Cubic Cs2CdPbBr6 from first principles

Cs2CdPbBr6 was derived from CsPbF3 (Pm-3m) by making a 1 + 1 superlattice of Pb and Cd (111) planes, then replacing F by Br.

We optimised the atoms and lattice with plane-wave PBEsol in VASP, keeping the symmetry. We then ran the hybrid HSE06 (VASP) on the result. For comparison we relaxed it with the machine-learned potential PET-MAD-S 1.6.

Computing times, on virtual CPUs of a shared server
Method | k-points | One run
PBEsol (VASP) | 4×4×4 | not given
MS2 (GPAW) | 4×4×4 | 9 min on 4 CPUs
HSE06 (VASP) | 2×2×2 | not given
PET-MAD-S 1.6 | n/a | under 1 s on 1 CPU
One run is the wall time to compute the 10-atom cell from scratch, at fixed geometry with those k-points, plus any analysis of its bands, orbitals and charges, which differs between methods.

A machine-learned potential finds that this structure, once disturbed, distorts and gains at least 5 meV per atom. Spin-orbit coupling is left out of the properties listed below, though the crystal holds Pb. The formation energy's elemental references include the Br2 molecule.

The crystal is cubic (Fm-3m). Its primitive cell in fractional coordinates:
a, b, c = 8.024, 8.024, 8.024 Å; α, β, γ = 60°, 60°, 60°
Br 0.7587 0.2413 0.7587
Br 0.2413 0.7587 0.2413
Br 0.7587 0.2413 0.2413
Br 0.2413 0.7587 0.7587
Br 0.2413 0.2413 0.7587
Br 0.7587 0.7587 0.2413
Cs 0.25 0.25 0.25
Cs 0.75 0.75 0.75
Cd 0 0 0
Pb 0.5 0.5 0.5

At 0 K, PET-MAD-S 1.6 finds it unstable, with imaginary vibration at the zone centre (down to 35i cm⁻¹).

Property | Method and value
Band gap (eV) | PBEsol gives 1.66, HSE06 gives 2.64
Formation energy (eV/atom) | PBEsol gives −1.393, PET-MAD-S 1.6 gives −1.602
Volume per atom (Å³) | PBEsol gives 36.52, PET-MAD-S 1.6 gives 37.73
Bulk modulus (GPa) | PBEsol gives 25, PET-MAD-S 1.6 gives 24
Harmonic-mean electron mass (m_e) | PBEsol gives 0.261
Harmonic-mean hole mass (m_e) | PBEsol gives 0.52

In PBEsol the gap is indirect; the valence edge is mainly Br p; the conduction edge is mainly Cd s and Pb p.